Relaxed structures: Ba2NI

In Ba2NI, every Ba atom was replaced by Ca, Sr or Pb. Each began in the structure of Ba2NI, and the atoms and the lattice relaxed within its symmetry.

Ca2NI (R-3m), relaxed in PBEsol (VASP):
{"group": "R-3m", "cell": {"a": 3.761, "c": 21.64}, "sites": [["Ca", "6c", 0, 0, 0.2217], ["I", "3a", 0, 0, 0], ["N", "3b", 0, 0, 0.5]]}

Sr2NI (R-3m), held on the lattice of Ba2NI, relaxed in PBEsol (VASP):
{"group": "R-3m", "cell": {"a": 4.164, "c": 24.827}, "sites": [["I", "3a", 0, 0, 0], ["N", "3b", 0, 0, 0.5], ["Sr", "6c", 0, 0, 0.221]]}
